Relaxed structures: Zn6SSeTe4

In Zn6SSeTe4, every Zn atom was replaced by Ge, Cd or Sn. Each began in the structure of Zn6SSeTe4, and the atoms and the lattice relaxed within its symmetry.

Zn6SSeTe4 (Cm), relaxed in PBEsol (our DFT code):
{"group": "Cm", "cell": {"a": 15.898, "b": 4.239, "c": 9.652, "beta": 105.78}, "sites": [["S", "2a", 0.4924, 0.5, 0.5357], ["Se", "2a", 0.3446, 0, 0.2593], ["Te", "2a", 0.1319, 0.5, 0.3442], ["Te", "2a", 0.163, 0.5, 0.875], ["Te", "2a", 0.3001, 0, 0.6703], ["Te", "2a", 0.4714, 0.5, 0.0333], ["Zn", "2a", 0.0722, 0.5, 0.0673], ["Zn", "2a", 0.1242, 0, 0.7102], ["Zn", "2a", 0.2252, 0, 0.3697], ["Zn", "2a", 0.3252, 0.5, 0.835], ["Zn", "2a", 0.4209, 0, 0.5238], ["Zn", "2a", 0.4286, 0.5, 0.2762]]}

Zn6SSeTe4 (Cm), relaxed in LDA (CP2K):
{"group": "Cm", "cell": {"a": 15.771, "b": 4.208, "c": 9.573, "beta": 105.82}, "sites": [["S", "2a", 0.4924, 0.5, 0.5344], ["Se", "2a", 0.3438, 0, 0.2582], ["Te", "2a", 0.1316, 0.5, 0.3462], ["Te", "2a", 0.1631, 0.5, 0.8753], ["Te", "2a", 0.3004, 0, 0.6706], ["Te", "2a", 0.4718, 0.5, 0.0331], ["Zn", "2a", 0.0725, 0.5, 0.0684], ["Zn", "2a", 0.1247, 0, 0.7091], ["Zn", "2a", 0.2254, 0, 0.3706], ["Zn", "2a", 0.3251, 0.5, 0.8352], ["Zn", "2a", 0.4213, 0, 0.5236], ["Zn", "2a", 0.4278, 0.5, 0.2751]]}

Ge6SSeTe4 (Cm), unstable to distortion according to a learned potential, relaxed in LDA (CP2K):
{"group": "Cm", "cell": {"a": 18.143, "b": 3.938, "c": 10.111, "beta": 115.67}, "sites": [["Ge", "2a", 0.0259, 0, 0.7414], ["Ge", "2a", 0.1214, 0.5, 0.5607], ["Ge", "2a", 0.1964, 0, 0.0998], ["Ge", "2a", 0.2834, 0.5, 0.598], ["Ge", "2a", 0.3813, 0, 0.8707], ["Ge", "2a", 0.3854, 0.5, 0.3481], ["S", "2a", 0.0394, 0, 0.4535], ["Se", "2a", 0.13, 0.5, 0.8195], ["Te", "2a", 0.1969, 0.5, 0.2897], ["Te", "2a", 0.3579, 0, 0.1447], ["Te", "2a", 0.3864, 0, 0.5843], ["Te", "2a", 0.4956, 0.5, 0.9894]]}

Cd6SSeTe4 (Cm), relaxed in PBEsol (our DFT code):
{"group": "Cm", "cell": {"a": 16.915, "b": 4.556, "c": 10.274, "beta": 105.07}, "sites": [["Cd", "2a", 0.0752, 0.5, 0.0698], ["Cd", "2a", 0.1265, 0, 0.7103], ["Cd", "2a", 0.219, 0, 0.3669], ["Cd", "2a", 0.3269, 0.5, 0.8338], ["Cd", "2a", 0.4234, 0, 0.53], ["Cd", "2a", 0.43, 0.5, 0.2713], ["S", "2a", 0.4934, 0.5, 0.5345], ["Se", "2a", 0.3453, 0, 0.2635], ["Te", "2a", 0.1245, 0.5, 0.3489], ["Te", "2a", 0.1646, 0.5, 0.8746], ["Te", "2a", 0.2976, 0, 0.6681], ["Te", "2a", 0.4736, 0.5, 0.0283]]}

Cd6SSeTe4 (Cm), relaxed in vdW-DF2 (VASP):
{"group": "Cm", "cell": {"a": 18.225, "b": 4.754, "c": 10.632, "beta": 105.13}, "sites": [["Cd", "2a", 0.074, 0.5, 0.0693], ["Cd", "2a", 0.1168, 0, 0.7237], ["Cd", "2a", 0.2185, 0, 0.3599], ["Cd", "2a", 0.3294, 0.5, 0.8272], ["Cd", "2a", 0.4236, 0.5, 0.2605], ["Cd", "2a", 0.4259, 0, 0.5398], ["S", "2a", 0.4944, 0.5, 0.534], ["Se", "2a", 0.3461, 0, 0.2676], ["Te", "2a", 0.1288, 0.5, 0.3489], ["Te", "2a", 0.1689, 0.5, 0.8813], ["Te", "2a", 0.3002, 0, 0.6653], ["Te", "2a", 0.4734, 0.5, 0.0227]]}

Cd6SSeTe4 (Cm), relaxed in r2SCAN (our DFT code):
{"group": "Cm", "cell": {"a": 17.214, "b": 4.61, "c": 10.334, "beta": 105.05}, "sites": [["Cd", "2a", 0.072, 0.5, 0.0676], ["Cd", "2a", 0.1264, 0, 0.7115], ["Cd", "2a", 0.2198, 0, 0.3638], ["Cd", "2a", 0.325, 0.5, 0.8326], ["Cd", "2a", 0.4254, 0, 0.5338], ["Cd", "2a", 0.4295, 0.5, 0.2717], ["S", "2a", 0.4936, 0.5, 0.5371], ["Se", "2a", 0.3473, 0, 0.267], ["Te", "2a", 0.1273, 0.5, 0.3463], ["Te", "2a", 0.1639, 0.5, 0.8752], ["Te", "2a", 0.2984, 0, 0.6674], ["Te", "2a", 0.4714, 0.5, 0.026]]}

Cd6SSeTe4 (Cm), relaxed in LDA (CP2K):
{"group": "Cm", "cell": {"a": 16.828, "b": 4.521, "c": 10.175, "beta": 105.13}, "sites": [["Cd", "2a", 0.0774, 0.5, 0.0741], ["Cd", "2a", 0.1257, 0, 0.7126], ["Cd", "2a", 0.2182, 0, 0.3648], ["Cd", "2a", 0.3288, 0.5, 0.8333], ["Cd", "2a", 0.4217, 0, 0.5285], ["Cd", "2a", 0.4286, 0.5, 0.2672], ["S", "2a", 0.493, 0.5, 0.5327], ["Se", "2a", 0.3433, 0, 0.2585], ["Te", "2a", 0.1236, 0.5, 0.3548], ["Te", "2a", 0.167, 0.5, 0.8784], ["Te", "2a", 0.2968, 0, 0.6679], ["Te", "2a", 0.4759, 0.5, 0.027]]}

Sn6SSeTe4 (Cm), relaxed in PBEsol (our DFT code):
{"group": "Cm", "cell": {"a": 21.69, "b": 4.154, "c": 9.13, "beta": 107.93}, "sites": [["S", "2a", 0.0027, 0, 0.3814], ["Se", "2a", 0.4026, 0, 0.5778], ["Sn", "2a", 0.0343, 0.5, 0.1138], ["Sn", "2a", 0.1398, 0, 0.5863], ["Sn", "2a", 0.1922, 0, 0.0787], ["Sn", "2a", 0.3111, 0.5, 0.6765], ["Sn", "2a", 0.4227, 0, 0.2916], ["Sn", "2a", 0.492, 0.5, 0.6851], ["Te", "2a", 0.1096, 0.5, 0.8831], ["Te", "2a", 0.1815, 0.5, 0.4069], ["Te", "2a", 0.2703, 0, 0.86], ["Te", "2a", 0.4412, 0.5, 0.9587]]}

Sn6SSeTe4 (Cm), relaxed in r2SCAN (our DFT code) (doubtful: it relaxed to a cell whose proportions differ from the given one's by over 8%):
{"group": "Cm", "cell": {"a": 22.823, "b": 4.167, "c": 10.037, "beta": 108.03}, "sites": [["S", "2a", 0.0135, 0, 0.3767], ["Se", "2a", 0.4116, 0, 0.5658], ["Sn", "2a", 0.0315, 0.5, 0.0887], ["Sn", "2a", 0.1235, 0, 0.5823], ["Sn", "2a", 0.1939, 0, 0.0538], ["Sn", "2a", 0.293, 0.5, 0.6827], ["Sn", "2a", 0.4386, 0, 0.3182], ["Sn", "2a", 0.4895, 0.5, 0.6866], ["Te", "2a", 0.1116, 0.5, 0.8965], ["Te", "2a", 0.1748, 0.5, 0.446], ["Te", "2a", 0.2712, 0, 0.8654], ["Te", "2a", 0.4472, 0.5, 0.9371]]}

Sn6SSeTe4 (Cm), relaxed in LDA (CP2K):
{"group": "Cm", "cell": {"a": 21.415, "b": 4.12, "c": 9.165, "beta": 108.54}, "sites": [["S", "2a", 0.4959, 0.5, 0.3719], ["Se", "2a", 0.4045, 0, 0.5801], ["Sn", "2a", 0.0338, 0.5, 0.1184], ["Sn", "2a", 0.1374, 0, 0.5841], ["Sn", "2a", 0.201, 0, 0.0857], ["Sn", "2a", 0.3113, 0.5, 0.6717], ["Sn", "2a", 0.4143, 0, 0.29], ["Sn", "2a", 0.4948, 0.5, 0.6848], ["Te", "2a", 0.1145, 0.5, 0.9017], ["Te", "2a", 0.1799, 0.5, 0.4094], ["Te", "2a", 0.2696, 0, 0.8486], ["Te", "2a", 0.443, 0.5, 0.9534]]}

Sn6SSeTe4 (Cm), held on the lattice of Zn6SSeTe4, relaxed in PBEsol (our DFT code):
{"group": "Cm", "cell": {"a": 15.896, "b": 4.241, "c": 9.649, "beta": 105.78}, "sites": [["S", "2a", 0.4628, 0.5, 0.6566], ["Se", "2a", 0.3163, 0, 0.1097], ["Sn", "2a", 0.1204, 0, 0.6298], ["Sn", "2a", 0.1494, 0.5, 0.1373], ["Sn", "2a", 0.2439, 0, 0.3477], ["Sn", "2a", 0.318, 0.5, 0.9], ["Sn", "2a", 0.4249, 0, 0.5057], ["Sn", "2a", 0.43, 0.5, 0.2551], ["Te", "2a", 0.0145, 0, 0.0292], ["Te", "2a", 0.0806, 0.5, 0.3998], ["Te", "2a", 0.1294, 0.5, 0.8335], ["Te", "2a", 0.3098, 0, 0.6956]]}

Sn6SSeTe4 (Cm), held on the lattice of Zn6SSeTe4, relaxed in r2SCAN (our DFT code):
{"group": "Cm", "cell": {"a": 16.286, "b": 4.268, "c": 9.679, "beta": 105.67}, "sites": [["S", "2a", 0.451, 0.5, 0.6694], ["Se", "2a", 0.3426, 0, 0.0897], ["Sn", "2a", 0.1052, 0, 0.6653], ["Sn", "2a", 0.1383, 0.5, 0.1691], ["Sn", "2a", 0.2595, 0, 0.29], ["Sn", "2a", 0.3287, 0.5, 0.8543], ["Sn", "2a", 0.4157, 0, 0.5182], ["Sn", "2a", 0.4335, 0.5, 0.2591], ["Te", "2a", 0.0198, 0, 0.0396], ["Te", "2a", 0.0756, 0.5, 0.4276], ["Te", "2a", 0.1535, 0.5, 0.8757], ["Te", "2a", 0.2765, 0, 0.6419]]}

Sn6SSeTe4 (Cm), held on the lattice of Zn6SSeTe4, relaxed in LDA (CP2K):
{"group": "Cm", "cell": {"a": 15.774, "b": 4.21, "c": 9.569, "beta": 105.83}, "sites": [["S", "2a", 0.4598, 0.5, 0.6591], ["Se", "2a", 0.3256, 0, 0.1064], ["Sn", "2a", 0.1163, 0, 0.6374], ["Sn", "2a", 0.1446, 0.5, 0.1459], ["Sn", "2a", 0.2475, 0, 0.3285], ["Sn", "2a", 0.3197, 0.5, 0.8904], ["Sn", "2a", 0.4222, 0, 0.5071], ["Sn", "2a", 0.4321, 0.5, 0.2572], ["Te", "2a", 0.0132, 0, 0.0282], ["Te", "2a", 0.0833, 0.5, 0.4112], ["Te", "2a", 0.1336, 0.5, 0.8435], ["Te", "2a", 0.3023, 0, 0.6852]]}
